Relaxed structures: Al3Ta3N8

In Al3Ta3N8, one N atom in 16 (next to 3 Al and 1 Ta) was replaced by C or P. All runs used one cell of 28 atoms, in which the atoms and the lattice relaxed.

C substituting for N (next to 3 Al and 1 Ta) in Al3Ta3N8 (R-3m), 1 in 16, spin-polarized, relaxed in PBE (VASP):
28
Lattice="3.0141 5.2205 0 -3.0141 5.2205 0 -3.0141 -1.7402 9.9207" pbc="T T T"
Ta -3.014 5.221 0.016
Ta 0 3.48 0.586
N 0 1.646 1.299
N -1.589 4.398 1.299
N 1.589 4.398 1.299
C 0 6.961 1.307
Al -1.492 0.861 2.528
Al -3.014 3.498 2.528
Al -1.522 6.082 2.528
N -3.014 5.221 3.575
N -1.596 2.559 3.691
N 0 5.323 3.691
N -1.418 7.779 3.691
Ta 0 3.48 4.377
Ta -3.014 1.74 4.989
Ta -3.014 5.221 5.558
N -1.586 0.916 6.257
N -3.014 3.389 6.257
N 0 3.48 6.335
N -1.428 6.136 6.257
Al -1.495 2.617 7.447
Al 0 5.207 7.447
Al -1.519 7.838 7.447
N -3.014 1.74 8.53
N -4.633 4.286 8.597
N -1.396 4.286 8.597
N -3.014 7.089 8.597
Ta -3.014 5.221 9.2

P substituting for N (next to 3 Al and 1 Ta) in Al3Ta3N8 (R-3m), 1 in 16, relaxed in PBE (VASP):
28
Lattice="3.0486 5.2804 0 -3.0486 5.2804 0 -3.0486 -1.7601 9.9947" pbc="T T T"
Ta -3.049 5.28 0.041
Ta 0 3.52 0.607
P 0 7.041 1.228
N 0 1.653 1.314
N -1.617 4.454 1.314
N 1.617 4.454 1.314
Al -1.436 0.829 2.608
Al -3.049 3.622 2.608
Al -1.613 6.109 2.608
N -3.049 5.28 3.634
N -1.619 2.585 3.769
N 0 5.39 3.769
N -1.429 7.866 3.769
Ta 0 3.52 4.422
Ta -3.049 1.76 5.024
Ta -3.049 5.28 5.628
N -1.593 0.919 6.325
N -3.049 3.441 6.325
N -1.456 6.2 6.325
N 0 3.52 6.356
Al -1.506 2.651 7.516
Al 0 5.259 7.516
Al -1.543 7.931 7.516
N -3.049 1.76 8.616
N -4.721 4.315 8.622
N -1.376 4.315 8.622
N -3.049 7.212 8.622
Ta -3.049 5.28 8.916
